Relaxed structures: ZrTiSi2

Biaxial strain was applied to ZrTiSi2 in the (001) plane. Positive strain is tensile. Indices refer to the conventional cell of the ordered crystal (Pmn21). The atoms and the rest of the lattice relaxed, so that the only stress is the imposed one.

ZrTiSi2 (Pmn21), -1.2% biaxial strain in the (001) plane, relaxed in PBE (GPAW):
{"group": "Pmn2_1", "cell": {"a": 3.684, "b": 6.689, "c": 5.215}, "sites": [["Si", "2a", 0, 0.1905, 0.8593], ["Si", "2a", 0, 0.7211, 0.6407], ["Ti", "2a", 0, 0.0763, 0.375], ["Zr", "2a", 0, 0.5773, 0.1251]]}

ZrTiSi2 (Pmn21), +1.2% biaxial strain in the (001) plane, relaxed in PBE (GPAW):
{"group": "Pmn2_1", "cell": {"a": 3.773, "b": 6.851, "c": 5.15}, "sites": [["Si", "2a", 0, 0.1925, 0.8572], ["Si", "2a", 0, 0.7222, 0.6427], ["Ti", "2a", 0, 0.0721, 0.372], ["Zr", "2a", 0, 0.5732, 0.128]]}

ZrTiSi2 (Pmn21), +2.4% biaxial strain in the (001) plane, relaxed in PBE (GPAW):
{"group": "Pmn2_1", "cell": {"a": 3.818, "b": 6.932, "c": 5.119}, "sites": [["Si", "2a", 0, 0.1936, 0.8562], ["Si", "2a", 0, 0.7229, 0.6438], ["Ti", "2a", 0, 0.07, 0.3707], ["Zr", "2a", 0, 0.571, 0.1293]]}

ZrTiSi2 (Pmn21), +2.4% biaxial strain in the (001) plane, other dimensions held, relaxed in PBE (GPAW):
{"group": "Pmn2_1", "cell": {"a": 3.818, "b": 6.932, "c": 5.182}, "sites": [["Si", "2a", 0, 0.193, 0.8569], ["Si", "2a", 0, 0.7219, 0.643], ["Ti", "2a", 0, 0.0713, 0.3715], ["Zr", "2a", 0, 0.5725, 0.1285]]}
